Relaxed structures: Rb3MgH5

In Rb3MgH5, one Rb atom in 12 (8-fold site) was replaced by Na or K. All runs used one cell of 36 atoms, in which the atoms and the lattice relaxed.

Rb3MgH5 (I4/mcm), relaxed in HSE06 (our DFT code):
{"group": "I4/mcm", "cell": {"a": 7.937, "c": 12.322}, "sites": [["H", "4c", 0, 0, 0], ["H", "16l", 0.1301, 0.3699, 0.1582], ["Mg", "4b", 0, 0.5, 0.25], ["Rb", "4a", 0, 0, 0.25], ["Rb", "8h", 0.1808, 0.3192, 0.5]]}

Rb3MgH5 (I4/mcm), relaxed in SCAN+rVV10 (VASP):
{"group": "I4/mcm", "cell": {"a": 7.791, "c": 12.196}, "sites": [["H", "4c", 0, 0, 0], ["H", "16l", 0.132, 0.368, 0.158], ["Mg", "4b", 0, 0.5, 0.25], ["Rb", "4a", 0, 0, 0.25], ["Rb", "8h", 0.1782, 0.3218, 0.5]]}

Na substituting for Rb (8-fold site) in Rb3MgH5 (I4/mcm), 1 in 12, relaxed in HSE06 (our DFT code) (doubtful: the result may have an error that comes from the set-up or the analysis):
{"group": "Amm2", "cell": {"a": 12.325, "b": 11.043, "c": 11.232}, "sites": [["H", "4c", 0.1506, 0, 0.1241], ["H", "4c", 0.1557, 0, 0.8649], ["H", "4c", 0.3321, 0, 0.3693], ["H", "4c", 0.3519, 0, 0.6279], ["H", "4d", 0, 0.2097, 0.2541], ["H", "4e", 0.5, 0.2465, 0.2521], ["H", "8f", 0.1623, 0.1344, 0.5239], ["H", "8f", 0.3388, 0.1311, 0.0004], ["Mg", "4c", 0.2463, 0, 0.9967], ["Mg", "4c", 0.2491, 0, 0.5078], ["Na", "2a", 0, 0, 0.2504], ["Rb", "2a", 0, 0, 0.6749], ["Rb", "2b", 0.5, 0, 0.1799], ["Rb", "2b", 0.5, 0, 0.8201], ["Rb", "4d", 0, 0.1914, 0.9911], ["Rb", "4e", 0.5, 0.1797, 0.5022], ["Rb", "8f", 0.2505, 0.2428, 0.2493]]}

Na substituting for Rb (8-fold site) in Rb3MgH5 (I4/mcm), 1 in 12, relaxed in PBEsol (our DFT code) (doubtful: the result may have an error that comes from the set-up or the analysis):
{"group": "Amm2", "cell": {"a": 12.19, "b": 10.819, "c": 10.954}, "sites": [["H", "4c", 0.1504, 0, 0.1298], ["H", "4c", 0.1542, 0, 0.8636], ["H", "4c", 0.3373, 0, 0.3662], ["H", "4c", 0.3492, 0, 0.6321], ["H", "4d", 0, 0.2148, 0.2538], ["H", "4e", 0.5, 0.2479, 0.2516], ["H", "8f", 0.1606, 0.1376, 0.5174], ["H", "8f", 0.3407, 0.1339, 0.0008], ["Mg", "4c", 0.2468, 0, 0.9983], ["Mg", "4c", 0.2489, 0, 0.5046], ["Na", "2a", 0, 0, 0.2637], ["Rb", "2a", 0, 0, 0.6725], ["Rb", "2b", 0.5, 0, 0.1776], ["Rb", "2b", 0.5, 0, 0.8233], ["Rb", "4d", 0, 0.1858, 0.9926], ["Rb", "4e", 0.5, 0.1772, 0.5018], ["Rb", "8f", 0.2506, 0.2449, 0.2503]]}

Na substituting for Rb (8-fold site) in Rb3MgH5 (I4/mcm), 1 in 12, relaxed in r2SCAN (our DFT code) (doubtful: the result may have an error that comes from the set-up or the analysis):
{"group": "Amm2", "cell": {"a": 12.298, "b": 10.974, "c": 11.118}, "sites": [["H", "4c", 0.1507, 0, 0.1274], ["H", "4c", 0.1555, 0, 0.8657], ["H", "4c", 0.336, 0, 0.3689], ["H", "4c", 0.3481, 0, 0.6304], ["H", "4d", 0, 0.2132, 0.253], ["H", "4e", 0.5, 0.2478, 0.2523], ["H", "8f", 0.162, 0.1351, 0.5175], ["H", "8f", 0.3388, 0.1317, 0.0014], ["Mg", "4c", 0.2462, 0, 0.9985], ["Mg", "4c", 0.2491, 0, 0.5052], ["Na", "2a", 0, 0, 0.2568], ["Rb", "2a", 0, 0, 0.6734], ["Rb", "2b", 0.5, 0, 0.1789], ["Rb", "2b", 0.5, 0, 0.8228], ["Rb", "4d", 0, 0.1883, 0.9915], ["Rb", "4e", 0.5, 0.1782, 0.5023], ["Rb", "8f", 0.2505, 0.2447, 0.2505]]}

Na substituting for Rb (8-fold site) in Rb3MgH5 (I4/mcm), 1 in 12, relaxed in SCAN+rVV10 (VASP) (doubtful: the result may have an error that comes from the set-up or the analysis):
{"group": "Amm2", "cell": {"a": 12.196, "b": 10.843, "c": 10.971}, "sites": [["H", "4c", 0.151, 0, 0.1303], ["H", "4c", 0.155, 0, 0.8657], ["H", "4c", 0.3381, 0, 0.3682], ["H", "4c", 0.3457, 0, 0.6326], ["H", "4d", 0, 0.2151, 0.2524], ["H", "4e", 0.5, 0.2485, 0.2522], ["H", "8f", 0.1611, 0.1363, 0.5141], ["H", "8f", 0.3391, 0.1329, 0.0018], ["Mg", "4c", 0.2463, 0, 0.9997], ["Mg", "4c", 0.2486, 0, 0.5037], ["Na", "2a", 0, 0, 0.259], ["Rb", "2a", 0, 0, 0.6724], ["Rb", "2b", 0.5, 0, 0.1778], ["Rb", "2b", 0.5, 0, 0.824], ["Rb", "4d", 0, 0.1865, 0.9914], ["Rb", "4e", 0.5, 0.177, 0.5021], ["Rb", "8f", 0.2502, 0.2459, 0.2517]]}

K substituting for Rb (8-fold site) in Rb3MgH5 (I4/mcm), 1 in 12, relaxed in HSE06 (our DFT code):
{"group": "Amm2", "cell": {"a": 12.296, "b": 11.178, "c": 11.17}, "sites": [["H", "4c", 0.1562, 0, 0.8717], ["H", "4c", 0.1572, 0, 0.1338], ["H", "4c", 0.3379, 0, 0.6311], ["H", "4c", 0.3436, 0, 0.3703], ["H", "4d", 0, 0.2447, 0.2499], ["H", "4e", 0.5, 0.2494, 0.7507], ["H", "8f", 0.1559, 0.13, 0.4956], ["H", "8f", 0.3407, 0.1306, 0.0016], ["K", "2a", 0, 0, 0.3135], ["Mg", "4c", 0.2483, 0, 0.4979], ["Mg", "4c", 0.2487, 0, 0.0021], ["Rb", "2a", 0, 0, 0.6791], ["Rb", "2b", 0.5, 0, 0.181], ["Rb", "2b", 0.5, 0, 0.8199], ["Rb", "4d", 0, 0.1811, 0.999], ["Rb", "4e", 0.5, 0.1802, 0.5006], ["Rb", "8f", 0.249, 0.249, 0.2509]]}

K substituting for Rb (8-fold site) in Rb3MgH5 (I4/mcm), 1 in 12, relaxed in PBEsol (our DFT code):
{"group": "Amm2", "cell": {"a": 12.156, "b": 10.957, "c": 10.947}, "sites": [["H", "4c", 0.1552, 0, 0.8687], ["H", "4c", 0.1556, 0, 0.1363], ["H", "4c", 0.3396, 0, 0.6335], ["H", "4c", 0.3449, 0, 0.3673], ["H", "4d", 0, 0.2449, 0.2502], ["H", "4e", 0.5, 0.2494, 0.7507], ["H", "8f", 0.1544, 0.1326, 0.4958], ["H", "8f", 0.3422, 0.1334, 0.0016], ["K", "2a", 0, 0, 0.3164], ["Mg", "4c", 0.2483, 0, 0.4977], ["Mg", "4c", 0.2488, 0, 0.0021], ["Rb", "2a", 0, 0, 0.6772], ["Rb", "2b", 0.5, 0, 0.1787], ["Rb", "2b", 0.5, 0, 0.8222], ["Rb", "4d", 0, 0.1786, 0.9993], ["Rb", "4e", 0.5, 0.1779, 0.5006], ["Rb", "8f", 0.2491, 0.2496, 0.2508]]}

K substituting for Rb (8-fold site) in Rb3MgH5 (I4/mcm), 1 in 12, relaxed in r2SCAN (our DFT code):
{"group": "Amm2", "cell": {"a": 12.266, "b": 11.109, "c": 11.099}, "sites": [["H", "4c", 0.1565, 0, 0.871], ["H", "4c", 0.1571, 0, 0.1345], ["H", "4c", 0.3377, 0, 0.6316], ["H", "4c", 0.3436, 0, 0.3695], ["H", "4d", 0, 0.2447, 0.2501], ["H", "4e", 0.5, 0.2493, 0.7507], ["H", "8f", 0.1557, 0.1305, 0.4954], ["H", "8f", 0.3407, 0.1313, 0.0016], ["K", "2a", 0, 0, 0.3153], ["Mg", "4c", 0.2481, 0, 0.4976], ["Mg", "4c", 0.2487, 0, 0.0022], ["Rb", "2a", 0, 0, 0.6782], ["Rb", "2b", 0.5, 0, 0.1797], ["Rb", "2b", 0.5, 0, 0.8213], ["Rb", "4d", 0, 0.1797, 0.9992], ["Rb", "4e", 0.5, 0.1788, 0.5006], ["Rb", "8f", 0.2491, 0.2495, 0.2508]]}

K substituting for Rb (8-fold site) in Rb3MgH5 (I4/mcm), 1 in 12, relaxed in SCAN+rVV10 (VASP):
{"group": "Amm2", "cell": {"a": 12.165, "b": 10.978, "c": 10.965}, "sites": [["H", "4c", 0.1564, 0, 0.8699], ["H", "4c", 0.1568, 0, 0.136], ["H", "4c", 0.3377, 0, 0.6326], ["H", "4c", 0.3439, 0, 0.3683], ["H", "4d", 0, 0.2449, 0.2504], ["H", "4e", 0.5, 0.2493, 0.7505], ["H", "8f", 0.1551, 0.1316, 0.4952], ["H", "8f", 0.3408, 0.1325, 0.0017], ["K", "2a", 0, 0, 0.3171], ["Mg", "4c", 0.248, 0, 0.4973], ["Mg", "4c", 0.2487, 0, 0.0025], ["Rb", "2a", 0, 0, 0.6773], ["Rb", "2b", 0.5, 0, 0.1783], ["Rb", "2b", 0.5, 0, 0.8225], ["Rb", "4d", 0, 0.1783, 0.9996], ["Rb", "4e", 0.5, 0.1775, 0.5004], ["Rb", "8f", 0.2491, 0.25, 0.7506]]}
